Trigonal ZrVO4 from first principles

This crystal was derived from ZrTiS4 (P-3m1; itself made from ZrS2 by substitution) by replacing S by O, then replacing Ti by V.

GPAW relaxed the cell in PBE+D3(BJ), with GPAW's PBE PAW data sets, plane waves to 800 eV, Gaussian smearing of 0.1 eV, D3(BJ) dispersion.

Computing times, on virtual CPUs of a shared server
Method | k-points | One run
PBE+D3(BJ) (GPAW) | 13×13×4 | 2.6 min on 4 CPUs
r2SCAN+rVV10 (VASP) | 13×13×4 | not given
One run is the wall time to compute the 6-atom cell from scratch, at fixed geometry with those k-points, plus any analysis of its bands, orbitals and charges, which differs between methods.

A machine-learned potential finds that this structure, once disturbed, distorts and gains at least 93 meV per atom. PBE+D3(BJ) often misses the gap of magnetic compounds like this one. The density of states is a broadened average over interpolated bands, and can be 20% or more from the value at the Fermi level itself. Bulk ZrVO4 was computed with parallel spins. At its relaxed geometry under PBE+D3(BJ), one antiparallel start ends about 90 meV per magnetic atom higher, and no other order was tried.

The crystal is trigonal (P-3m1). Its primitive cell in POSCAR format:
ZrVO4
1.0
0 2.7072 1.563
0 -2.7072 1.563
8.9678 0 0
O V Zr
4 1 1
Direct
0.6667 0.3333 0.4045
0.3333 0.6667 0.114
0.6667 0.3333 0.886
0.3333 0.6667 0.5955
0 0 0.5
0 0 0

Property | PBE+D3(BJ)
Formation energy (eV/atom) | −2.575
Spin moment per atom (μB) | 0.17
Volume per atom (Å³) | 12.65
Density of states at E_F (states/eV per atom) | 0.45

It has no band gap in PBE+D3(BJ), and the states at the Fermi level are mainly V d.